Cubic BaInBi4 from first principles

The starting structure is a calculated one from the Alexandria database (agm001176992).

How was it computed?
VASP relaxed the cell in r2SCAN, with PBE PAW potentials (In_d, Ba_sv_GW, Bi_d), a 520 eV cutoff, Gaussian smearing of 0.1 eV. A copy was also relaxed with PBEsol (GPAW) and the machine-learned potential PET-MAD-S 1.6.

Computing times, on virtual CPUs of a shared AMD EPYC server
Method | k-points | One run
r2SCAN (VASP) | 7×7×7 | not given
PBEsol (GPAW) | 7×7×7 | not given
SCAN+rVV10 (VASP) | 7×7×7 | not given
r2SCAN+SOC (our DFT code) | 7×7×7 | 78 s on 1 CPU
HSE06 (our DFT code) | 7×7×7 | 48 s on 8 CPUs
PET-MAD-S 1.6 | n/a | under 1 s on 1 CPU
One run is the wall time to compute the 6-atom cell from scratch, at fixed geometry with those k-points, plus any analysis of its bands, orbitals and charges, which differs between methods.

Optical values are for the mean permittivity over polarisations, from direct transitions, broadened by 0.1 eV or more, and lack excitons, local fields and phonons. They have a k-mesh of their own (12×12×12), which can leave them a few per cent off. Free electrons have Gaussian fillings of 0.2 eV here, and an assumed damping of 0.1 eV. In tests on known metals, the reflectance of orange or red light was typically 5 points off, but up to 30 in coloured ones such as copper and gold. In tests on known crystals, the index and extinction at 193 nm were typically 0.1 off, and at times 0.6. The density of states is a broadened average over interpolated bands, and can be 20% or more from the value at the Fermi level itself.

Where are the atoms?
data_BaInBi4
_symmetry_space_group_name_H-M 'F-43m'
_symmetry_Int_Tables_number 216
_cell_length_a 9.454
_cell_length_b 9.454
_cell_length_c 9.454
_cell_angle_alpha 90
_cell_angle_beta 90
_cell_angle_gamma 90
loop_
_atom_site_label
_atom_site_fract_x
_atom_site_fract_y
_atom_site_fract_z
In1 0.25 0.25 0.25
Ba1 0 0 0
Bi1 0.1233 0.1233 0.6233

What does the calculation predict?
Formation energy (eV/atom): r2SCAN gives −0.296, PBEsol gives −0.296, PET-MAD-S 1.6 gives −0.285
Reflectance at 589 nm (%): r2SCAN gives 62.9, PBEsol gives 68.2
Refractive index at 589 nm: r2SCAN gives 2.46, PBEsol gives 2.29
Extinction coefficient at 193 nm: r2SCAN gives 1.77, PBEsol gives 1.89
Bulk modulus (GPa): PBEsol gives 42
Density of states within 0.4 eV of E_F (states/eV per atom): r2SCAN gives 0.44, PBEsol gives 0.49

What is known of its stability?
At 0 K, PBEsol finds no imaginary vibration at the zone centre, though PET-MAD-S 1.6 finds it unstable, with imaginary vibration at the zone centre (down to 37i cm⁻¹).